Relaxed structures: PtSn

The amount of Ag in PtSn was varied, by putting it in place of one Pt atom in cells of 32, 16 and 8 atoms. In each cell the atoms and the lattice relaxed.

Ag substituting for Pt in PtSn (P63/mmc), 6.25% Ag, relaxed in r2SCAN (VASP):
{"group": "P-3m1", "cell": {"a": 8.309, "c": 10.964}, "sites": [["Ag", "1a", 0, 0, 0], ["Pt", "1b", 0, 0, 0.5], ["Pt", "2c", 0, 0, 0.2472], ["Pt", "3e", 0, 0.5, 0], ["Pt", "3f", 0, 0.5, 0.5], ["Pt", "6i", 0.0017, 0.5008, 0.2512], ["Sn", "2d", "1/3", "2/3", 0.1249], ["Sn", "2d", "1/3", "2/3", 0.624], ["Sn", "6i", 0.1659, 0.3318, 0.3756], ["Sn", "6i", 0.1707, 0.3414, 0.8698]]}

Ag substituting for Pt in PtSn (P63/mmc), 6.25% Ag, relaxed in PBE (VASP):
{"group": "P-3m1", "cell": {"a": 8.397, "c": 11.024}, "sites": [["Ag", "1a", 0, 0, 0], ["Pt", "1b", 0, 0, 0.5], ["Pt", "2c", 0, 0, 0.2473], ["Pt", "3e", 0, 0.5, 0], ["Pt", "3f", 0, 0.5, 0.5], ["Pt", "6i", 0.0017, 0.5009, 0.2512], ["Sn", "2d", "1/3", "2/3", 0.1248], ["Sn", "2d", "1/3", "2/3", 0.6238], ["Sn", "6i", 0.1659, 0.3318, 0.3755], ["Sn", "6i", 0.1708, 0.3415, 0.8697]]}

Ag substituting for Pt in PtSn (P63/mmc), 12.5% Ag, relaxed in r2SCAN (VASP):
{"group": "C2/m", "cell": {"a": 10.959, "b": 8.326, "c": 9.072, "beta": 127.14}, "sites": [["Ag", "2b", 0, 0.5, 0], ["Pt", "2a", 0, 0, 0], ["Pt", "4f", 0.25, 0.25, 0.5], ["Pt", "4h", 0, 0.2476, 0.5], ["Pt", "4i", 0.2464, 0.5, 0.0013], ["Sn", "4i", 0.041, 0, 0.3311], ["Sn", "4i", 0.0416, 0.5, 0.3415], ["Sn", "8j", 0.215, 0.2426, 0.1702]]}

Ag substituting for Pt in PtSn (P63/mmc), 12.5% Ag, relaxed in PBE (VASP):
{"group": "C2/m", "cell": {"a": 11.02, "b": 8.414, "c": 9.148, "beta": 127.0}, "sites": [["Ag", "2b", 0, 0.5, 0], ["Pt", "2a", 0, 0, 0], ["Pt", "4f", 0.25, 0.25, 0.5], ["Pt", "4h", 0, 0.2475, 0.5], ["Pt", "4i", 0.2466, 0.5, 0.0014], ["Sn", "4i", 0.0413, 0, 0.3312], ["Sn", "4i", 0.0419, 0.5, 0.3417], ["Sn", "8j", 0.215, 0.2426, 0.1701]]}

Ag substituting for Pt in PtSn (P63/mmc), 25% Ag, relaxed in r2SCAN (VASP):
8
Lattice="4.1815 0 0 -2.0907 3.6212 0 0 0 11.1042" pbc="T T T"
Sn 0 2.414 1.2
Ag 0 0 2.776
Sn 2.091 1.207 4.352
Pt 0 0 5.584
Sn 0 2.414 6.984
Pt 0 0 8.328
Sn 2.091 1.207 9.672
Pt 0 0 11.072

Ag substituting for Pt in PtSn (P63/mmc), 25% Ag, relaxed in PBE (VASP):
8
Lattice="4.2272 0 0 -2.1136 3.6608 0 0 0 11.1722" pbc="T T T"
Sn 0 2.441 1.205
Ag 0 0 2.793
Sn 2.114 1.22 4.381
Pt 0 0 5.622
Sn 0 2.441 7.031
Pt 0 0 8.379
Sn 2.114 1.22 9.728
Pt 0 0 11.136

Ag substituting for Pt in PtSn (P63/mmc), 25% Ag, relaxed in PBEsol (GPAW):
8
Lattice="4.158 0 0 -2.079 3.601 0 0 0 10.9787" pbc="T T T"
Sn 0 2.401 1.214
Ag 0 0 2.745
Sn 2.079 1.2 4.275
Pt 0 0 5.512
Sn 0 2.401 6.897
Pt 0 0 8.234
Sn 2.079 1.2 9.571
Pt 0 0 10.956
